LaSc3Ge4Si4 (C222)

LaSc3Ge4Si4 was derived from LaGeSi (I-4m2; itself made from LaSi2 by substitution) by replacing 75% of the La by Sc in an ordered pattern.

Method
Structure relaxed by PBE in the program VASP. Relaxed separately: the machine-learned potential PET-OMAD-S.

Computing times, on virtual CPUs of a shared server
Method | k-points | One run
PBE (VASP) | 6×6×6 | 2.7 min on 12 CPUs
PET-OMAD-S | n/a | under 1 s on 1 CPU
One run is the wall time to compute the 12-atom cell from scratch, at fixed geometry with those k-points, plus any analysis of its bands, orbitals and charges, which differs between methods.

The cell's proportions changed by 22% as it relaxed. A machine-learned potential finds that this structure, once disturbed, distorts and gains at least 37 meV per atom. The density of states is a broadened average over interpolated bands, and can be 20% or more from the value at the Fermi level itself.

Structure
The crystal is orthorhombic (C222). Its primitive cell in POSCAR format:
LaSc3Ge4Si4
1.0
3.8146 3.8146 0
3.812 -3.812 0
-1.9073 -1.9073 -8.189
Si Ge Sc La
4 4 3 1
Direct
0.4274 0.4965 0.8589
0.9315 0.0035 0.8589
0.0685 0.0035 0.1411
0.5726 0.4965 0.1411
0.9098 0.75 0.3197
0.4105 0.25 0.3209
0.0902 0.75 0.6803
0.5895 0.25 0.6791
0 0.4996 0
0.5 0.0004 0
0.5 0.75 0.5
0 0.25 0.5

Properties
Method | Formation energy (eV/atom) | Volume per atom (Å³) | Density of states within 0.4 eV of E_F (states/eV per atom)
PBE | −0.405 | 19.85 | 0.43
PET-OMAD-S | −0.462 | 19.06 | n/a

It has no band gap in PBE.

Stability
At 0 K, PET-OMAD-S finds it unstable, with imaginary vibration at the zone centre (down to 85i cm⁻¹).